Relaxed structures: GaBPAs

In GaBPAs, every P atom was replaced by N or Sb. Each began in the structure of GaBPAs, and the atoms and the lattice relaxed within its symmetry.

GaBNAs (Pmm2), unstable to distortion according to a learned potential, relaxed in r2SCAN (VASP):
{"group": "Pmm2", "cell": {"a": 2.585, "b": 3.478, "c": 6.047}, "sites": [["As", "1c", 0.5, 0, 0.6518], ["B", "1d", 0.5, 0.5, 0.4335], ["Ga", "1a", 0, 0, 0.1087], ["N", "1b", 0, 0.5, 0.306]]}

GaBNAs (Pmm2), unstable to distortion according to a learned potential, relaxed in PBEsol (Quantum ESPRESSO):
{"group": "Pmm2", "cell": {"a": 2.596, "b": 3.508, "c": 5.832}, "sites": [["As", "1c", 0.5, 0, 0.6574], ["B", "1d", 0.5, 0.5, 0.4335], ["Ga", "1a", 0, 0, 0.1061], ["N", "1b", 0, 0.5, 0.3029]]}
